Relaxed structures: Al6P5Sb

The amount of Zn in Al6P5Sb was varied, by putting it in place of one Al atom (site 5 of 6) in cells of 36 and 12 atoms. In each cell the atoms and the lattice relaxed.

Zn substituting for Al (site 5 of 6) in Al6P5Sb (P3m1), 5.56% Zn, relaxed in r2SCAN (VASP):
{"group": "P31m", "cell": {"a": 6.796, "c": 19.546}, "sites": [["Al", "1a", 0, 0, 0.1837], ["Al", "2b", "1/3", "2/3", 0.1836], ["Al", "2b", "1/3", "2/3", 0.6643], ["Al", "3c", 0, 0.3305, 0.5044], ["Al", "3c", 0, 0.3327, 0.9806], ["Al", "3c", 0, 0.6653, 0.8202], ["Al", "3c", 0, 0.667, 0.3439], ["P", "1a", 0, 0, 0.5415], ["P", "2b", "1/3", "2/3", 0.5419], ["P", "3c", 0, 0.3324, 0.8621], ["P", "3c", 0, 0.3341, 0.3813], ["P", "3c", 0, 0.6652, 0.7015], ["P", "3c", 0, 0.6667, 0.2208], ["Sb", "1a", 0, 0, 0.0462], ["Sb", "2b", "1/3", "2/3", 0.0458], ["Zn", "1a", 0, 0, 0.6634]]}

Zn substituting for Al (site 5 of 6) in Al6P5Sb (P3m1), 5.56% Zn, relaxed in PBEsol (VASP):
{"group": "P31m", "cell": {"a": 6.787, "c": 19.534}, "sites": [["Al", "1a", 0, 0, 0.8162], ["Al", "2b", "1/3", "2/3", 0.3355], ["Al", "2b", "1/3", "2/3", 0.8163], ["Al", "3c", 0, 0.3329, 0.6559], ["Al", "3c", 0, 0.3347, 0.1802], ["Al", "3c", 0, 0.6673, 0.0197], ["Al", "3c", 0, 0.6696, 0.4954], ["P", "1a", 0, 0, 0.4578], ["P", "2b", "1/3", "2/3", 0.458], ["P", "3c", 0, 0.3329, 0.2991], ["P", "3c", 0, 0.3333, 0.779], ["P", "3c", 0, 0.666, 0.6185], ["P", "3c", 0, 0.6677, 0.1385], ["Sb", "1a", 0, 0, 0.9534], ["Sb", "2b", "1/3", "2/3", 0.9539], ["Zn", "1a", 0, 0, 0.3366]]}

Zn substituting for Al (site 5 of 6) in Al6P5Sb (P3m1), 5.56% Zn, relaxed in HSE06 (VASP):
{"group": "P31m", "cell": {"a": 6.791, "c": 19.545}, "sites": [["Al", "1a", 0, 0, 0.1839], ["Al", "2b", "1/3", "2/3", 0.1837], ["Al", "2b", "1/3", "2/3", 0.6647], ["Al", "3c", 0, 0.3308, 0.5044], ["Al", "3c", 0, 0.3326, 0.9803], ["Al", "3c", 0, 0.6649, 0.82], ["Al", "3c", 0, 0.6671, 0.344], ["P", "1a", 0, 0, 0.5409], ["P", "2b", "1/3", "2/3", 0.542], ["P", "3c", 0, 0.3321, 0.862], ["P", "3c", 0, 0.3342, 0.3812], ["P", "3c", 0, 0.6637, 0.7015], ["P", "3c", 0, 0.6667, 0.2208], ["Sb", "1a", 0, 0, 0.0465], ["Sb", "2b", "1/3", "2/3", 0.046], ["Zn", "1a", 0, 0, 0.6635]]}

Zn substituting for Al (site 5 of 6) in Al6P5Sb (P3m1), 16.7% Zn, relaxed in r2SCAN (VASP):
12
Lattice="3.908 0 0 -1.954 3.3844 0 0 0 19.6595" pbc="T T T"
Sb 0 2.256 0.922
Al 0 2.256 3.618
P 1.954 1.128 4.344
Al 1.954 1.128 6.758
P 0 0 7.486
Al 0 0 9.903
P 0 2.256 10.631
Zn 0 2.256 12.992
P 1.954 1.128 13.821
Al 1.954 1.128 16.142
P 0 0 16.971
Al 0 0 19.285

Zn substituting for Al (site 5 of 6) in Al6P5Sb (P3m1), 16.7% Zn, relaxed in PBEsol (VASP):
12
Lattice="3.9005 0 0 -1.9503 3.378 0 0 0 19.6256" pbc="T T T"
Sb 0 2.252 0.926
Al 0 2.252 3.616
P 1.95 1.126 4.345
Al 1.95 1.126 6.756
P 0 0 7.486
Al 0 0 9.9
P 0 2.252 10.633
Zn 0 2.252 12.987
P 1.95 1.126 13.767
Al 1.95 1.126 16.09
P 0 0 16.92
Al 0 0 19.236

Zn substituting for Al (site 5 of 6) in Al6P5Sb (P3m1), 16.7% Zn, relaxed in HSE06 (VASP):
12
Lattice="3.8987 0 0 -1.9493 3.3764 0 0 0 19.7669" pbc="T T T"
Sb 0 2.251 0.946
Al 0 2.251 3.654
P 1.949 1.125 4.371
Al 1.949 1.125 6.797
P 0 0 7.519
Al 0 0 9.944
P 0 2.251 10.673
Zn 0 2.251 13.049
P 1.949 1.125 13.917
Al 1.949 1.125 16.225
P 0 0 17.071
Al 0 0 19.376
